Relaxed structures: In2AlAs2Sb

In In2AlAs2Sb, one In atom in 10 (next to 4 As) was replaced by Ge, Sn or Pb. All runs used one cell of 30 atoms, in which the atoms and the lattice relaxed.

Ge substituting for In (next to 4 As) in In2AlAs2Sb (Imm2), 1 in 10, relaxed in PBEsol (GPAW) (doubtful):
30
Lattice="-4.3237 -8.5491 0 8.6502 -4.2759 0 -2.1632 6.4125 9.1414" pbc="T T T"
In 4.342 -10.627 1.617
In -0.015 -6.473 1.617
In 4.317 -6.423 1.619
In 0 -2.137 1.616
In 4.334 -2.127 1.619
As -2.162 -6.412 3.128
As 2.166 -2.19 3.112
As -2.166 -2.085 3.112
As 2.154 -6.525 3.167
As 6.497 -2.025 3.167
Ge 2.164 -8.55 4.642
In -2.193 -4.243 4.624
In 2.194 -0.032 4.624
In 2.142 -4.322 4.663
In -2.141 0.047 4.663
As -4.423 -4.268 6.101
As 4.423 -0.007 6.101
As -0.036 -4.278 6.162
As 4.325 -4.275 6.152
As 0.036 0.003 6.162
Al 4.375 -2.15 7.467
Al -4.374 -2.125 7.467
Al 0 -2.137 7.468
Al -0.014 2.14 7.469
Al 4.338 2.134 7.469
Sb 2.143 -6.389 9.032
Sb -2.185 -2.166 8.956
Sb 2.185 -2.109 8.956
Sb -2.142 2.115 9.032
Sb 2.162 2.137 8.991

Sn substituting for In (next to 4 As) in In2AlAs2Sb (Imm2), 1 in 10, relaxed in PBEsol (GPAW) (doubtful):
30
Lattice="-4.3436 -8.5884 0 8.6885 -4.2948 0 -2.1724 6.4416 9.1855" pbc="T T T"
In 4.371 -10.71 1.603
In -0.026 -6.468 1.603
In 4.368 -6.446 1.609
In 0 -2.147 1.623
In 4.321 -2.143 1.609
As -2.172 -6.441 3.131
As 2.171 -6.436 3.109
As 2.168 -2.169 3.128
As 6.518 -2.153 3.109
As -2.168 -2.125 3.128
In -2.163 -4.282 4.644
In 2.163 -0.013 4.644
Sn 2.173 -8.589 4.661
In 2.165 -4.296 4.688
In -2.165 0.002 4.688
As -4.333 -4.295 6.202
As -0.012 -4.291 6.193
As 4.344 -4.295 6.192
As 0.013 -0.003 6.193
As 4.333 0 6.202
Al 4.364 -2.168 7.523
Al -4.363 -2.126 7.523
Al 0 -2.147 7.506
Al -0.006 2.125 7.522
Al 4.35 2.169 7.522
Sb -2.177 -2.161 9.019
Sb 2.177 -2.133 9.019
Sb 2.172 2.147 9.036
Sb 2.165 -6.439 9.056
Sb -2.165 2.144 9.056

Pb substituting for In (next to 4 As) in In2AlAs2Sb (Imm2), 1 in 10, relaxed in PBEsol (GPAW) (doubtful):
30
Lattice="-4.3455 -8.601 0 8.6969 -4.3034 0 -2.1757 6.4522 9.2115" pbc="T T T"
In 4.372 -10.759 1.595
In -0.02 -6.447 1.595
In 4.386 -6.448 1.609
In 0.001 -2.151 1.626
In 4.312 -2.157 1.609
As -2.172 -6.451 3.128
As 2.181 -6.367 3.069
As -2.164 -2.152 3.143
As 6.517 -2.238 3.069
As 2.165 -2.149 3.143
Pb 2.176 -8.603 4.677
In -2.138 -4.306 4.663
In 2.182 -4.283 4.692
In -2.181 -0.018 4.692
In 2.14 0.005 4.663
As 0.013 -4.298 6.21
As 4.349 -4.302 6.217
As -0.011 -0.003 6.21
As -4.25 -4.307 6.267
As 4.251 0.006 6.267
Al 0.001 -2.151 7.529
Al 4.336 -2.166 7.553
Al -4.335 -2.135 7.553
Al 0 2.124 7.551
Al 4.346 2.176 7.551
Sb 2.182 -6.467 9.062
Sb -2.163 -2.153 9.067
Sb 2.164 -2.148 9.067
Sb 2.173 2.15 9.064
Sb -2.181 2.166 9.062
